Relaxed structures: GaAl4Sb5

Films of GaAl4Sb5 with (100) faces were cut to different thicknesses. Each has the bulk's composition, and bare surfaces. Indices refer to the conventional cell of the ordered crystal (Imm2). On the cubic axes of the simpler crystal in which Al and Ga aren't told apart, (100) is of the type {110}. The in-plane lattice was held at the bulk's, and all atoms relaxed.

The (100) surface of GaAl4Sb5 (Imm2), 4.4 Å film, relaxed in r2SCAN (VASP):
20
Lattice="6.1686 0 0 0 21.8314 0 0 0 15.18" pbc="T T F"
Sb 4.392 0 6.232
Sb 4.379 4.371 6.225
Sb 4.378 8.742 6.228
Sb 4.378 13.089 6.228
Sb 4.379 17.461 6.225
Al 3.329 2.184 7.308
Al 3.335 6.556 7.322
Ga 3.319 10.916 7.302
Al 3.335 15.276 7.322
Al 3.329 19.647 7.308
Ga 0.235 0 7.878
Al 0.251 4.36 7.858
Al 0.245 8.731 7.872
Al 0.245 13.1 7.872
Al 0.251 17.471 7.858
Sb 1.308 10.916 8.948
Sb 1.294 2.173 8.952
Sb 1.295 6.545 8.955
Sb 1.295 15.286 8.955
Sb 1.294 19.658 8.952
